Relaxed structures from a DFT study of interstitial Fe in In2O3 (Ia-3)

They can include metastable forms and reference structures, such as a clean host or a free molecule. Learned potentials proposed many of the starting structures, and made any amorphous part.

A periodic cell (FeIn32O48, charge +2, atomic moments summing to 3.9 μB), relaxed in r2SCAN:
81
Lattice="0 0 -10.1568 0 10.1568 0 10.1568 0 0" pbc="T T T"
In 2.568 7.953 -10.152
In 5.08 10.156 -10.154
O 3.562 1.325 -9.188
O 6.5 3.739 -9.193
O 1.415 6.449 -9.171
Fe 1.028 1.018 -9.148
O 8.65 8.746 -9.149
O 9.292 1.386 -8.837
O 0.974 3.576 -8.834
O 6.034 6.491 -8.812
O 4.111 8.728 -8.796
O 1.327 9.283 -8.773
O 6.448 0.991 -8.748
O 3.75 4.125 -8.737
O 8.818 6.016 -8.737
In 5.079 2.551 -7.956
In 10.132 7.589 -7.936
In 7.954 0.011 -7.594
In 2.206 5.079 -7.612
In 7.256 5.08 -7.614
In 2.995 10.089 -7.509
In 5.099 7.596 -7.259
In 10.093 2.649 -7.17
O 1.33 0.973 -6.59
O 8.787 4.159 -6.467
O 3.74 6.041 -6.508
O 6.422 9.194 -6.508
O 4.128 1.425 -6.414
O 6.042 3.654 -6.423
O 0.971 6.499 -6.421
O 9.194 8.75 -6.426
O 8.729 1.365 -6.053
O 1.426 3.748 -6.038
O 6.508 6.419 -6.047
O 3.698 8.784 -6.001
In -0.001 0.009 -5.081
In 5.097 0 -5.07
In 2.552 2.206 -5.084
In 7.598 2.902 -5.065
In 0.001 5.09 -5.066
In 5.083 5.082 -5.079
In 2.549 7.254 -5.079
In 7.615 7.959 -5.084
O 6.495 1.349 -4.127
O 3.654 3.739 -4.121
O 8.719 6.414 -4.123
O 1.425 8.818 -4.146
O 3.742 0.971 -3.663
O 0.991 1.415 -3.716
O 9.195 3.654 -3.742
O 6.422 4.116 -3.655
O 1.35 6.035 -3.67
O 4.117 6.508 -3.742
O 6.041 8.718 -3.747
O 8.819 9.195 -3.634
In 0.002 7.57 -2.964
In 5.083 2.549 -2.908
In 7.199 0 -2.591
In 2.904 5.099 -2.568
In 2.226 10.134 -2.572
In 7.961 5.079 -2.548
In 0.012 2.567 -2.209
In 5.078 7.615 -2.202
O 8.749 1.008 -1.507
O 4.161 3.696 -1.378
O 1.365 4.115 -1.436
O 6.415 6.04 -1.445
O 1.01 8.656 -1.415
O 3.735 9.193 -1.412
O 6.015 1.424 -1.344
O 9.196 6.531 -1.342
O 8.751 3.736 -0.97
O 3.655 6.42 -0.968
O 6.528 8.819 -0.965
O 1.396 1.334 -0.884
In 9.746 9.745 -0.41
In 2.649 2.999 -0.072
In 7.591 2.225 -0.032
In 0.008 5.083 -0.007
In 5.093 5.095 -0.006
In 7.569 7.198 -0.004

A periodic cell (FeIn32O48, charge +4, atomic moments summing to 3.8 μB), relaxed in r2SCAN:
81
Lattice="0 0 -10.1568 0 10.1568 0 10.1568 0 0" pbc="T T T"
In 5.112 10.143 -10.153
In 5.109 5.129 -10.148
O 3.626 1.347 -9.185
O 6.484 3.743 -9.178
O 1.406 6.439 -9.145
O 8.716 8.7 -9.134
Fe 1.115 1.234 -8.922
O 1.316 9.527 -8.919
O 9.261 1.329 -8.847
O 1.044 3.165 -8.848
O 6.062 6.518 -8.805
O 4.078 8.699 -8.811
O 6.451 0.988 -8.729
O 3.72 4.142 -8.743
O 8.843 5.927 -8.747
In 5.089 2.561 -7.934
In 10.064 7.498 -7.889
In 2.272 5.104 -7.562
In 7.224 5.088 -7.606
In 7.951 10.137 -7.597
In 3.088 10.078 -7.536
In 5.118 7.605 -7.251
In 9.954 2.72 -7.127
O 1.3 1.063 -7.001
O 3.771 6.063 -6.48
O 6.42 9.204 -6.496
O 4.078 1.442 -6.39
O 6.032 3.656 -6.399
O 8.748 4.217 -6.412
O 0.992 6.481 -6.407
O 9.212 8.756 -6.416
O 1.4 3.736 -6.069
O 8.744 1.365 -6.03
O 6.52 6.433 -6.042
O 3.695 8.803 -6
In 5.101 0.011 -5.051
In 2.587 2.281 -5.056
In 2.566 7.265 -5.063
In 7.602 7.963 -5.059
In 10.101 0.006 -5.044
In 7.582 2.915 -5.028
In 0.01 5.108 -5.023
In 5.114 5.116 -5.046
O 1.409 8.841 -4.193
O 6.5 1.353 -4.118
O 3.667 3.782 -4.105
O 8.723 6.425 -4.106
O 3.741 1.004 -3.653
O 1.016 1.415 -3.731
O 9.21 3.654 -3.727
O 4.124 6.536 -3.727
O 6.039 8.737 -3.733
O 6.434 4.129 -3.637
O 1.358 6.057 -3.641
O 8.809 9.199 -3.623
In 10.147 7.591 -2.956
In 5.112 2.562 -2.903
In 7.205 0.005 -2.572
In 2.92 5.129 -2.554
In 2.259 10.079 -2.626
In 7.966 5.089 -2.536
In 10.146 2.561 -2.198
In 5.103 7.622 -2.191
O 8.769 1.012 -1.501
O 4.215 3.739 -1.396
O 1.399 4.058 -1.399
O 6.43 6.051 -1.433
O 1.014 8.694 -1.428
O 3.747 9.21 -1.413
O 6.022 1.429 -1.335
O 9.22 6.53 -1.341
O 3.656 6.43 -0.956
O 8.773 3.738 -0.944
O 6.551 8.825 -0.947
O 1.297 1.301 -0.651
In 9.791 9.807 -0.348
In 2.768 2.972 -0.133
In 0.029 5.095 -0.061
In 7.575 2.234 -0.031
In 7.596 7.196 -0.011
In 2.561 7.958 -0.037

A periodic cell (FeIn32O48, atomic moments summing to 2.2 μB), relaxed in r2SCAN:
81
Lattice="0 0 -10.1568 0 10.1568 0 10.1568 0 0" pbc="T T T"
In 0.004 5.087 -10.155
In 5.086 5.092 -10.154
In 2.57 7.963 -10.133
O 3.618 1.316 -9.187
O 6.506 3.751 -9.186
O 1.433 6.421 -9.179
O 8.675 8.778 -9.166
Fe 1.132 1.127 -9.048
O 9.22 1.452 -8.798
O 0.945 3.622 -8.809
O 6.048 6.498 -8.813
O 4.155 8.721 -8.798
O 6.429 0.99 -8.735
O 3.746 4.115 -8.733
O 8.825 6.04 -8.723
O 1.383 9.202 -8.718
In 5.076 2.543 -7.961
In 0.012 7.622 -7.949
In 7.971 0.031 -7.607
In 2.202 5.078 -7.616
In 7.263 5.089 -7.615
In 2.997 10.076 -7.527
In 5.114 7.6 -7.257
In 10.067 2.662 -7.17
O 1.331 0.976 -6.585
O 3.744 6.043 -6.507
O 6.436 9.202 -6.504
O 4.132 1.417 -6.41
O 6.042 3.654 -6.418
O 8.779 4.178 -6.444
O 0.975 6.505 -6.412
O 9.193 8.75 -6.426
O 8.724 1.377 -6.025
O 1.415 3.755 -6.032
O 6.512 6.42 -6.036
O 3.71 8.786 -5.995
In 0.011 0.012 -5.095
In 5.11 0.005 -5.065
In 2.547 2.2 -5.097
In 0.006 5.108 -5.051
In 5.078 5.079 -5.076
In 2.549 7.262 -5.075
In 7.63 7.969 -5.084
In 7.594 2.904 -5.047
O 6.501 1.351 -4.105
O 3.649 3.739 -4.116
O 8.722 6.423 -4.108
O 1.433 8.822 -4.138
O 0.987 1.43 -3.761
O 3.75 0.971 -3.667
O 9.196 3.664 -3.735
O 1.352 6.051 -3.652
O 4.116 6.505 -3.734
O 6.053 8.722 -3.742
O 6.413 4.119 -3.64
O 8.831 9.203 -3.646
In 5.074 2.543 -2.886
In 0.001 7.595 -2.93
In 7.234 0 -2.569
In 2.223 10.151 -2.567
In 2.898 5.096 -2.547
In 7.963 5.083 -2.534
In 0.032 2.561 -2.212
In 5.082 7.621 -2.194
O 8.768 1.011 -1.5
O 4.144 3.685 -1.358
O 1.358 4.134 -1.426
O 6.417 6.045 -1.432
O 1.013 8.658 -1.394
O 3.745 9.193 -1.416
O 6.037 1.436 -1.335
O 9.193 6.524 -1.338
O 1.442 1.345 -1.012
O 8.75 3.742 -0.975
O 3.663 6.427 -0.962
O 6.525 8.822 -0.97
In 9.883 9.881 -0.303
In 2.61 2.951 -0.058
In 5.092 0.005 0.001
In 7.616 2.225 -0.004
In 7.592 7.233 -0.001

A periodic cell (FeIn32O48, atomic moments summing to 3.9 μB), relaxed in r2SCAN:
81
Lattice="0 0 -10.1568 0 10.1568 0 10.1568 0 0" pbc="T T T"
In 5.106 5.106 -10.156
In 5.085 0.008 -10.144
In 2.569 7.957 -10.143
O 3.554 1.322 -9.179
O 6.506 3.75 -9.186
O 1.428 6.443 -9.163
Fe 1.094 1.042 -9.111
O 8.649 8.75 -9.126
O 9.277 1.39 -8.839
O 0.989 3.566 -8.836
O 6.049 6.503 -8.808
O 4.122 8.728 -8.788
O 1.339 9.277 -8.755
O 6.439 0.999 -8.731
O 3.761 4.129 -8.73
O 8.832 6.017 -8.731
In 5.084 2.554 -7.95
In 10.141 7.6 -7.932
In 7.959 0.018 -7.592
In 2.211 5.081 -7.608
In 7.268 5.087 -7.614
In 3.002 10.077 -7.49
In 5.112 7.601 -7.254
In 10.08 2.656 -7.183
O 1.326 0.988 -6.615
O 8.791 4.169 -6.459
O 3.748 6.047 -6.502
O 6.424 9.203 -6.498
O 4.131 1.428 -6.403
O 6.048 3.66 -6.415
O 0.977 6.504 -6.413
O 9.202 8.753 -6.414
O 8.731 1.372 -6.044
O 1.427 3.754 -6.036
O 6.519 6.422 -6.04
O 3.712 8.784 -5.983
In 0.007 0.017 -5.083
In 5.107 0.006 -5.053
In 2.555 2.215 -5.081
In 7.605 2.907 -5.055
In 0.008 5.102 -5.06
In 5.09 5.089 -5.072
In 2.548 7.263 -5.073
In 7.629 7.969 -5.082
O 6.505 1.355 -4.117
O 3.661 3.748 -4.114
O 8.723 6.421 -4.111
O 1.433 8.832 -4.144
O 3.75 0.979 -3.655
O 1.001 1.427 -3.719
O 9.203 3.666 -3.741
O 1.353 6.049 -3.657
O 4.121 6.516 -3.738
O 6.054 8.72 -3.74
O 6.425 4.121 -3.648
O 8.826 9.206 -3.635
In 5.091 2.55 -2.896
In 0.006 7.593 -2.944
In 7.217 0.005 -2.575
In 2.907 5.111 -2.56
In 2.231 10.141 -2.563
In 7.968 5.081 -2.537
In 0.016 2.577 -2.207
In 5.082 7.626 -2.195
O 8.757 1.037 -1.516
O 4.176 3.71 -1.374
O 1.373 4.12 -1.436
O 6.422 6.053 -1.442
O 1.024 8.669 -1.399
O 3.746 9.2 -1.404
O 6.021 1.432 -1.331
O 9.206 6.53 -1.338
O 8.756 3.75 -0.961
O 3.664 6.425 -0.958
O 6.528 8.826 -0.957
O 1.396 1.341 -0.869
In 9.751 9.779 -0.38
In 2.665 3.006 -0.078
In 7.602 2.231 -0.018
In 0.018 5.085 0
In 7.59 7.214 -0.002

A periodic cell (FeIn32O48, charge +3, atomic moments summing to 4.8 μB), relaxed in r2SCAN:
81
Lattice="0 0 -10.1568 0 10.1568 0 10.1568 0 0" pbc="T T T"
In 5.067 10.141 -10.152
O 6.495 3.732 -9.185
O 1.411 6.444 -9.173
O 8.671 8.747 -9.167
O 3.374 1.321 -9.134
Fe 1.234 1.109 -8.97
O 9.39 1.318 -8.877
O 0.996 3.52 -8.83
O 6.042 6.497 -8.819
O 4.091 8.723 -8.79
O 1.304 9.341 -8.83
O 6.42 0.996 -8.75
O 3.752 4.11 -8.749
O 8.819 5.998 -8.745
In 5.073 2.565 -7.932
In 10.112 7.566 -7.941
In 2.217 5.075 -7.607
In 7.246 5.087 -7.616
In 7.954 10.15 -7.615
In 3.049 10.008 -7.439
In 5.118 7.577 -7.254
In 10.035 2.695 -7.172
O 1.343 1.004 -6.747
O 8.767 4.184 -6.453
O 3.745 6.032 -6.51
O 6.427 9.195 -6.513
O 4.132 1.406 -6.41
O 6.04 3.654 -6.412
O 0.975 6.493 -6.428
O 9.207 8.758 -6.44
O 8.731 1.373 -6.086
O 1.409 3.739 -6.043
O 6.516 6.42 -6.044
O 3.737 8.749 -5.955
In 10.143 0.015 -5.097
In 2.562 2.225 -5.091
In 7.593 2.905 -5.055
In -0.001 5.099 -5.056
In 5.093 5.09 -5.069
In 2.546 7.236 -5.071
In 7.621 7.961 -5.084
In 5.124 10.155 -5.049
O 1.419 8.83 -4.179
O 6.509 1.347 -4.112
O 3.656 3.746 -4.126
O 8.721 6.421 -4.122
O 3.736 0.974 -3.67
O 0.994 1.414 -3.738
O 9.193 3.652 -3.744
O 1.344 6.045 -3.661
O 4.117 6.508 -3.739
O 6.05 8.711 -3.739
O 6.422 4.114 -3.649
O 8.819 9.209 -3.649
In 10.146 7.587 -2.963
In 5.086 2.548 -2.915
In 2.904 5.106 -2.578
In 7.962 5.083 -2.55
In 2.222 10.12 -2.593
In 7.199 10.142 -2.576
In 10.142 2.555 -2.217
In 5.081 7.61 -2.2
O 8.73 1.01 -1.501
O 1.356 4.094 -1.453
O 4.17 3.704 -1.39
O 6.419 6.041 -1.444
O 0.998 8.676 -1.422
O 3.724 9.202 -1.404
O 5.98 1.415 -1.33
O 9.202 6.521 -1.348
O 8.75 3.731 -0.963
O 3.653 6.416 -0.969
O 6.512 8.816 -0.955
O 1.317 1.292 -0.8
In 9.796 9.818 -0.368
In 2.655 3.042 -0.12
In 7.569 2.227 -0.05
In 0.005 5.079 -0.02
In 5.105 5.101 -0.01
In 7.582 7.203 -0.016
In 2.553 7.942 -0.022

A periodic cell (FeIn32O48, charge +4, atomic moments summing to 3.9 μB), relaxed in r2SCAN:
81
Lattice="0 0 -10.1568 0 10.1568 0 10.1568 0 0" pbc="T T T"
In 10.098 0.014 -10.141
In 5.026 5.056 -10.095
In 7.564 7.317 -10.084
In 2.499 8.027 -10.123
In 4.992 10.123 -10.127
O 6.592 3.7 -9.209
O 3.624 1.346 -9.146
O 1.342 6.508 -9.118
O 8.696 8.854 -9.108
O 9.097 1.647 -8.791
O 0.77 3.778 -8.81
In 8.74 3.907 -8.83
O 4.089 8.692 -8.783
O 6.364 0.964 -8.734
O 3.639 4.101 -8.711
O 1.299 9.269 -8.688
O 8.567 6.043 -8.552
O 6.041 6.34 -8.534
In 5.057 2.57 -7.934
In 10.13 7.718 -7.858
In 7.883 0.059 -7.556
In 2.14 5.128 -7.564
In 2.91 10.155 -7.58
Fe 7.115 5.403 -7.343
In 0.222 2.32 -7.17
In 4.979 7.68 -7.173
O 8.54 4.381 -6.616
O 6.041 3.889 -6.529
O 3.683 6.088 -6.452
O 6.37 9.193 -6.463
O 1.412 0.871 -6.375
O 4.122 1.493 -6.38
O 0.907 6.519 -6.369
O 9.138 8.835 -6.364
O 8.75 1.475 -6.051
O 1.315 3.731 -6.031
O 6.511 6.456 -5.963
O 3.605 8.854 -5.985
In 7.542 2.95 -5.077
In 5.027 0.021 -5.027
In 10.112 0.032 -4.985
In 2.531 2.2 -5.005
In 4.991 5.115 -5.039
In 10.114 5.133 -5.008
In 2.485 7.323 -5.008
In 7.601 8.042 -5.014
O 6.479 1.381 -4.133
O 3.612 3.764 -4.111
O 8.681 6.465 -4.062
O 1.38 8.849 -4.056
O 0.927 1.462 -3.699
O 9.104 3.708 -3.716
O 6.357 4.158 -3.654
O 4.084 6.543 -3.698
O 5.996 8.73 -3.702
O 3.693 0.983 -3.615
O 1.298 6.069 -3.57
O 8.775 9.236 -3.605
In 5.022 2.553 -2.907
In 10.115 7.685 -2.874
In 7.193 10.13 -2.551
In 2.158 0.019 -2.499
In 2.928 5.104 -2.541
In 7.873 5.139 -2.514
In 10.101 2.539 -2.193
In 5.029 7.63 -2.138
O 1.401 4.05 -1.492
O 8.735 0.984 -1.416
O 5.879 1.321 -1.416
O 3.678 9.182 -1.395
O 4.128 3.657 -1.313
O 6.38 6.057 -1.278
O 9.118 6.574 -1.299
O 0.906 8.739 -1.29
O 1.339 1.361 -0.919
O 8.762 3.803 -0.854
O 3.595 6.411 -0.88
O 6.458 8.81 -0.902
In 0.348 5.375 -0.366
In 7.373 2.024 -0.183
In 2.546 2.846 -0.021

A periodic cell (FeIn32O48, charge +4, atomic moments summing to 3.8 μB), relaxed in r2SCAN:
81
Lattice="0 0 -10.1568 0 10.1568 0 10.1568 0 0" pbc="T T T"
In 0.017 0.05 -10.098
In 5.076 0.051 -10.096
In 7.62 2.165 -10.118
In 2.536 2.907 -10.125
In 0.048 5.103 -10.109
In 5.045 5.126 -10.141
In 7.641 7.336 -10.138
In 2.521 8.014 -10.092
O 6.487 3.773 -9.255
O 3.638 1.371 -9.167
O 1.425 6.456 -9.162
O 8.733 8.851 -9.168
O 9.184 1.45 -8.781
O 0.963 3.658 -8.791
O 6.071 6.506 -8.753
O 4.108 8.759 -8.79
O 6.418 0.993 -8.701
O 3.74 4.167 -8.687
O 8.811 6.075 -8.748
O 1.337 9.214 -8.68
In 5.066 2.533 -8.02
In 10.145 7.655 -7.968
In 7.324 5.026 -7.687
In 2.874 0.046 -7.603
In 7.971 0.049 -7.621
In 2.11 5.086 -7.638
In 0.004 2.539 -7.257
In 5.029 7.663 -7.263
O 1.329 0.975 -6.481
O 6.087 3.641 -6.487
O 3.615 6.12 -6.514
O 6.407 9.194 -6.509
O 4.117 1.49 -6.392
O 8.809 4.151 -6.447
O 0.849 6.495 -6.382
O 9.224 8.79 -6.417
O 8.725 1.358 -6.009
O 1.454 3.742 -6.022
O 3.65 8.846 -6.009
O 6.317 6.412 -5.772
In 4.68 4.714 -5.441
In 2.406 7.372 -5.167
In 5.068 0.048 -5.068
In 2.491 2.133 -5.055
In 7.63 2.89 -5.069
In 7.683 8.191 -5.146
In 0.01 0.044 -5.046
In 0.041 5.016 -5.047
O 6.492 1.395 -4.062
O 1.416 8.848 -4.056
O 3.56 3.703 -4.047
O 8.145 6.382 -3.989
Fe 6.304 6.186 -3.893
O 4.478 6.348 -3.755
O 0.946 1.442 -3.703
O 9.173 3.705 -3.676
O 6.365 4.244 -3.705
O 1.351 6.117 -3.659
O 6.04 8.686 -3.71
O 3.734 0.962 -3.631
O 8.835 9.155 -3.616
In 5.027 2.514 -2.819
In 0.044 7.696 -2.766
In 7.293 0.027 -2.491
In 2.178 0.056 -2.488
In 2.868 5.078 -2.494
In 8.067 4.91 -2.293
In 0.035 2.523 -2.14
In 4.982 7.82 -2.051
O 6.396 6.107 -1.65
O 8.828 0.971 -1.405
O 1.339 4.145 -1.409
O 6.051 1.438 -1.315
O 4.118 3.704 -1.319
O 9.198 6.498 -1.345
O 0.979 8.778 -1.272
O 3.694 9.291 -1.337
O 3.645 6.487 -1.014
O 1.433 1.374 -0.926
O 6.497 8.846 -0.917
O 8.818 3.682 -0.832

A periodic cell (FeIn32O48, charge +3, atomic moments summing to 4.8 μB), relaxed in r2SCAN:
81
Lattice="0 0 -10.1568 0 10.1568 0 10.1568 0 0" pbc="T T T"
In 7.653 2.18 -10.151
In 2.466 2.876 -10.151
In 5.052 5.119 -10.155
In 5.066 10.091 -10.155
O 3.615 1.31 -9.226
O 6.504 3.745 -9.224
O 1.423 6.406 -9.195
O 8.695 8.806 -9.196
O 6.401 0.951 -8.766
O 9.167 1.396 -8.813
O 0.951 3.658 -8.813
O 3.716 4.105 -8.766
O 8.822 6.039 -8.757
O 6.049 6.495 -8.839
O 4.07 8.716 -8.84
O 1.296 9.174 -8.757
In 5.058 2.529 -8.2
In 10.137 7.606 -7.99
In 7.303 5.087 -7.681
In 2.817 10.123 -7.681
In 2.191 5.082 -7.626
In 7.924 10.13 -7.625
In 10.138 2.527 -7.319
In 5.059 7.604 -7.34
O 1.338 0.955 -6.521
O 4.116 1.45 -6.455
O 5.998 3.601 -6.453
O 8.78 4.099 -6.519
O 3.756 6.042 -6.487
O 6.36 9.167 -6.485
O 0.954 6.495 -6.449
O 9.163 8.717 -6.448
O 6.548 6.411 -6.109
O 3.567 8.796 -6.111
O 8.738 1.313 -6.045
O 1.381 3.741 -6.044
Fe 5.061 2.518 -5.283
In 10.131 5.121 -5.112
In 2.481 7.252 -5.109
In 7.637 7.957 -5.109
In 10.146 10.091 -5.112
In 2.29 2.173 -5.024
In 7.832 2.881 -5.022
In 5.162 5.311 -5.009
In 4.953 9.888 -5.006
O 6.32 1.41 -4.301
O 3.802 3.639 -4.301
O 8.701 6.41 -4.118
O 1.418 8.801 -4.117
O 3.708 1.013 -3.712
O 0.875 1.365 -3.708
O 9.247 3.69 -3.708
O 6.415 4.039 -3.709
O 1.328 6.03 -3.676
O 4.06 6.519 -3.703
O 6.06 8.687 -3.701
O 8.791 9.181 -3.676
In 10.138 7.606 -2.886
In 5.061 2.529 -2.658
In 2.82 5.146 -2.492
In 7.97 5.077 -2.527
In 2.152 10.134 -2.528
In 7.298 10.066 -2.493
In 10.139 2.527 -2.157
In 5.059 7.605 -2.143
O 6.395 6.009 -1.457
O 3.724 9.2 -1.458
O 8.795 0.954 -1.438
O 6.084 1.352 -1.355
O 4.034 3.704 -1.355
O 1.323 4.101 -1.438
O 9.18 6.493 -1.354
O 0.939 8.719 -1.354
O 1.401 1.326 -0.968
O 8.719 3.729 -0.968
O 3.632 6.434 -0.956
O 6.487 8.777 -0.955
In 10.155 5.083 -0.01
In 7.628 7.253 -0.017
In 2.491 7.958 -0.018
In 10.12 10.129 -0.011

A periodic cell (FeIn64O96, charge +2, atomic moments summing to 3.9 μB), relaxed in r2SCAN:
161
Lattice="-10.1568 -10.1568 0 -10.1568 0 -10.1568 0 -10.1568 -10.1568" pbc="T T T"
Fe -19.297 -19.306 -19.308
O -11.666 -11.569 -19.306
O -14.281 -13.829 -18.96
O -16.57 -16.2 -18.894
In -13.045 -15.25 -17.761
In -12.36 -10.146 -17.747
In -15.238 -12.695 -17.427
In -10.227 -7.516 -17.326
O -8.833 -9.191 -16.759
O -16.574 -14.275 -16.665
O -13.891 -11.124 -16.66
O -16.2 -18.894 -16.57
O -14.275 -16.664 -16.573
O -11.123 -11.564 -16.594
O -18.893 -16.571 -16.2
O -13.81 -13.891 -16.206
O -11.59 -8.793 -16.211
In -12.695 -17.427 -15.238
In -15.231 -15.23 -15.23
In -10.161 -15.238 -15.235
In -17.761 -13.044 -15.249
In -12.703 -12.354 -15.228
In -10.155 -10.156 -15.241
In -7.615 -7.958 -15.239
In -10.155 -5.068 -15.223
O -13.828 -18.96 -14.28
O -16.665 -16.573 -14.275
O -11.579 -13.889 -14.269
O -8.732 -11.492 -14.283
O -13.808 -8.822 -14.267
O -11.123 -16.66 -13.891
O -16.206 -13.811 -13.891
O -14.27 -11.579 -13.89
O -9.186 -8.728 -13.928
O -11.124 -6.507 -13.9
O -13.891 -16.206 -13.81
O -18.961 -14.281 -13.829
O -8.822 -14.266 -13.808
O -11.5 -11.119 -13.823
O -6.421 -9.188 -13.818
In -15.249 -17.76 -13.044
In -10.16 -12.689 -13.04
In -2.961 -10.155 -12.754
In -17.427 -15.238 -12.695
In -12.354 -15.229 -12.703
In -13.041 -10.16 -12.689
In -7.957 -10.159 -12.7
In -12.355 -5.088 -12.697
In -10.145 -17.747 -12.362
In -15.229 -12.703 -12.355
In -5.088 -12.696 -12.356
In -10.156 -7.618 -12.358
O -11.567 -19.308 -11.663
O -8.793 -16.206 -11.591
O -13.89 -14.269 -11.579
O -19.309 -11.662 -11.567
O -16.596 -11.124 -11.563
O -6.407 -11.128 -11.585
O -11.503 -9.181 -11.582
O -8.82 -6.039 -11.583
O -11.12 -13.822 -11.499
O -9.182 -11.581 -11.502
O -14.285 -8.732 -11.492
O -4.124 -8.731 -11.504
O -6.05 -6.5 -11.499
O -11.128 -3.616 -11.495
O -11.563 -16.595 -11.124
O -16.661 -13.892 -11.123
O -6.506 -13.899 -11.125
O -13.824 -11.499 -11.119
O -3.616 -11.495 -11.129
O -8.734 -8.814 -11.138
O -11.585 -6.408 -11.129
In -7.515 -17.321 -10.23
In -15.238 -15.235 -10.161
In -10.156 -15.24 -10.155
In -5.067 -15.222 -10.156
In -12.691 -13.039 -10.16
In -7.618 -12.357 -10.156
In -15.244 -10.154 -10.156
In -10.159 -10.157 -10.158
In -5.071 -10.163 -10.154
In -12.702 -7.957 -10.16
In -2.565 -7.935 -10.18
In -7.617 -7.278 -10.159
In -10.155 -5.073 -10.163
In -12.754 -2.962 -10.155
In -17.749 -12.362 -10.146
O -8.728 -13.927 -9.186
O -11.582 -11.501 -9.182
O -16.769 -8.834 -9.189
O -6.487 -8.817 -9.187
O -13.82 -6.422 -9.189
O -3.651 -6.417 -9.19
O -8.75 -3.683 -9.172
O -9.19 -16.76 -8.834
O -14.267 -13.808 -8.822
O -16.21 -11.59 -8.792
O -6.038 -11.583 -8.82
O -0.874 -8.767 -8.826
O -11.141 -8.733 -8.815
O -9.187 -6.488 -8.818
O -8.825 -0.881 -8.763
O -11.492 -14.282 -8.732
O -8.815 -11.138 -8.734
O -13.931 -9.185 -8.728
O -3.68 -9.171 -8.749
O -6.42 -6.044 -8.736
O -11.505 -4.125 -8.732
In -10.16 -12.7 -7.957
In -15.242 -7.615 -7.957
In -5.082 -7.615 -7.96
In -10.181 -2.567 -7.935
In -7.958 -15.24 -7.616
In -12.359 -10.155 -7.619
In -7.277 -10.159 -7.618
In -7.96 -5.083 -7.615
In -2.898 -5.067 -7.626
In -17.325 -10.23 -7.512
In -10.16 -7.618 -7.278
In -5.058 -2.567 -7.263
O -13.899 -11.125 -6.507
O -8.818 -9.187 -6.489
O -11.499 -6.05 -6.5
O -1.373 -6.001 -6.469
O -6.426 -4.111 -6.503
O -9.189 -13.819 -6.422
O -11.129 -11.584 -6.408
O -6.043 -8.736 -6.421
O -4.111 -6.502 -6.426
O -9.19 -3.652 -6.417
O -6.5 -11.499 -6.05
O -11.584 -8.82 -6.039
O -8.736 -6.421 -6.044
O -3.652 -3.744 -6.044
O -6.466 -1.375 -5.999
In -12.696 -12.355 -5.088
In -15.222 -10.155 -5.067
In -10.163 -10.154 -5.073
In -5.078 -10.161 -5.081
In -7.615 -7.96 -5.083
In -2.566 -7.263 -5.059
In -5.084 -5.084 -5.085
In -7.626 -2.899 -5.067
O -8.732 -11.504 -4.124
O -6.503 -6.425 -4.112
O -1.442 -3.751 -4.117
O -4.117 -1.441 -3.751
O -6.417 -9.189 -3.652
O -9.173 -8.749 -3.684
O -3.744 -6.044 -3.653
O -6.043 -3.653 -3.745
O -11.495 -11.128 -3.618
In -10.155 -12.753 -2.961
In -5.067 -7.625 -2.9
In -7.936 -10.179 -2.566
In -7.262 -5.058 -2.567
O -5.999 -6.466 -1.375
O -3.751 -4.117 -1.442
O -8.759 -8.82 -0.884
In -0.424 -0.423 -0.42
